Relaxed structures: LaNdCuO4

In LaNdCuO4, every Cu atom was replaced by Cr, Fe, Co or Ni. Each began in the structure of LaNdCuO4, and the atoms and the lattice relaxed within its symmetry.

LaNdCuO4 (I4mm), spin-polarized, relaxed in PBEsol (VASP):
{"group": "I4mm", "cell": {"a": 3.928, "c": 12.073}, "sites": [["Cu", "2a", 0, 0, 0.0045], ["La", "2a", 0, 0, 0.3545], ["Nd", "2a", 0, 0, 0.6466], ["O", "4b", 0, 0.5, 0.0031], ["O", "4b", 0, 0.5, 0.2441]]}
